Relaxed structures: TaCrN

Films of TaCrN were cut with (100), (110) or (101) faces. Each has the bulk's composition, and bare surfaces. Indices refer to the conventional cell of the ordered crystal (P4/nmm). The in-plane lattice was held at the bulk's, and all atoms relaxed.

The (100) surface of TaCrN (P4/nmm), 12.0 Å film, relaxed in r2SCAN (VASP):
24
Lattice="2.9966 0 0 0 7.3821 0 0 0 23.475" pbc="T T F"
N 1.498 2.69 6.449
Ta 1.498 4.665 6.491
Cr 1.498 0.62 6.752
Ta 0 2.377 7.943
N 0 4.718 7.964
Cr 0 6.804 7.968
Cr 1.498 0.635 9.547
N 1.498 2.728 9.471
Ta 1.498 5.03 9.483
Ta 0 2.357 10.967
N 0 4.676 10.982
Cr 0 6.757 10.965
Cr 1.498 0.625 12.51
N 1.498 2.706 12.493
Ta 1.498 5.026 12.508
Cr 0 6.747 13.928
Ta 0 2.353 13.992
N 0 4.654 14.004
Cr 1.498 0.579 15.507
N 1.498 2.664 15.511
Ta 1.498 5.005 15.532
Cr 0 6.762 16.723
Ta 0 2.717 16.984
N 0 4.692 17.026

The (100) surface of TaCrN (P4/nmm), 12.0 Å film, relaxed in PBEsol (VASP):
24
Lattice="2.9928 0 0 0 7.2874 0 0 0 23.475" pbc="T T F"
N 1.496 2.576 6.421
Ta 1.496 4.563 6.517
Cr 1.496 0.638 6.73
Ta 0 2.395 7.966
N 0 4.67 7.956
Cr 0 6.704 7.981
Cr 1.496 0.627 9.53
N 1.496 2.665 9.488
Ta 1.496 4.933 9.478
Ta 0 2.35 10.974
N 0 4.625 10.974
Cr 0 6.661 10.972
Cr 1.496 0.626 12.503
N 1.496 2.662 12.501
Ta 1.496 4.938 12.501
Cr 0 6.66 13.945
Ta 0 2.355 13.997
N 0 4.623 13.987
Cr 1.496 0.583 15.494
N 1.496 2.618 15.519
Ta 1.496 4.893 15.509
Cr 0 6.65 16.745
Ta 0 2.724 16.958
N 0 4.711 17.054

The (110) surface of TaCrN (P4/nmm), 8.5 Å film, relaxed in r2SCAN (VASP):
24
Lattice="7.3821 0 0 0 4.2379 0 0 0 19.3488" pbc="T T F"
N 2.619 1.059 6.322
N 4.763 3.178 6.322
Ta 4.868 1.059 6.559
Ta 2.514 3.178 6.559
Cr 0.597 1.059 6.687
Cr 6.785 3.178 6.687
Ta 2.358 1.059 8.587
N 4.669 1.059 8.596
Cr 6.764 1.059 8.608
Cr 0.618 3.178 8.608
N 2.713 3.178 8.596
Ta 5.024 3.178 8.587
Cr 0.618 1.059 10.741
Cr 6.764 3.178 10.741
N 2.713 1.059 10.753
Ta 5.024 1.059 10.762
Ta 2.358 3.178 10.762
N 4.669 3.178 10.753
Cr 6.785 1.059 12.662
Cr 0.597 3.178 12.662
Ta 2.514 1.059 12.79
Ta 4.868 3.178 12.79
N 4.763 1.059 13.027
N 2.619 3.178 13.027

The (110) surface of TaCrN (P4/nmm), 8.5 Å film, relaxed in PBEsol (VASP):
24
Lattice="7.2874 0 0 0 4.2325 0 0 0 19.3488" pbc="T T F"
N 2.556 1.058 6.304
N 4.731 3.174 6.304
Ta 4.758 1.058 6.565
Ta 2.53 3.174 6.565
Cr 0.602 1.058 6.687
Cr 6.686 3.174 6.687
Ta 2.358 1.058 8.582
N 4.631 1.058 8.611
Cr 6.674 1.058 8.618
Cr 0.614 3.174 8.618
N 2.657 3.174 8.611
Ta 4.929 3.174 8.582
Cr 0.614 1.058 10.73
N 2.657 1.058 10.738
N 4.631 3.174 10.738
Cr 6.674 3.174 10.73
Ta 4.929 1.058 10.767
Ta 2.358 3.174 10.767
Cr 6.686 1.058 12.662
Cr 0.602 3.174 12.662
Ta 2.53 1.058 12.784
Ta 4.758 3.174 12.784
N 4.731 1.058 13.045
N 2.556 3.174 13.045

The (101) surface of TaCrN (P4/nmm), 11.1 Å film, relaxed in r2SCAN (VASP):
24
Lattice="7.967 0 0 0 2.9966 0 0 0 23.6761" pbc="T T F"
Ta 2.515 1.498 6.677
N 4.363 1.498 7.318
Cr 7.808 0 7.418
N 1.956 0 8.008
Cr 6.216 1.498 8.098
Ta 4.047 0 8.848
Ta 1.008 1.498 9.217
Cr 6.771 0 10.018
N 3.172 1.498 10.13
N 0.761 0 10.765
Cr 5.096 1.498 10.909
Ta 2.927 0 11.632
Ta 7.832 1.498 12.044
Cr 5.664 0 12.767
N 2.031 1.498 12.911
N 7.588 0 13.547
Cr 3.988 1.498 13.658
Ta 1.785 0 14.459
Ta 6.713 1.498 14.828
Cr 4.543 0 15.578
N 0.837 1.498 15.668
Cr 2.952 1.498 16.258
N 6.397 0 16.358
Ta 0.278 0 16.999

The (101) surface of TaCrN (P4/nmm), 11.1 Å film, relaxed in PBEsol (VASP):
24
Lattice="7.878 0 0 0 2.9928 0 0 0 23.6761" pbc="T T F"
Ta 2.522 1.496 6.71
N 4.391 1.496 7.315
Cr 7.765 0 7.42
N 1.917 0 7.995
Cr 6.158 1.496 8.12
Ta 3.986 0 8.848
Ta 1.04 1.496 9.244
Cr 6.714 0 10.02
N 3.152 1.496 10.135
N 0.745 0 10.763
Cr 5.036 1.496 10.913
Ta 2.874 0 11.617
Ta 7.766 1.496 12.059
Cr 5.604 0 12.763
N 2.016 1.496 12.913
N 7.487 0 13.541
Cr 3.925 1.496 13.656
Ta 1.722 0 14.432
Ta 6.653 1.496 14.829
Cr 4.481 0 15.556
N 0.845 1.496 15.681
Cr 2.875 1.496 16.256
N 6.248 0 16.361
Ta 0.24 0 16.966
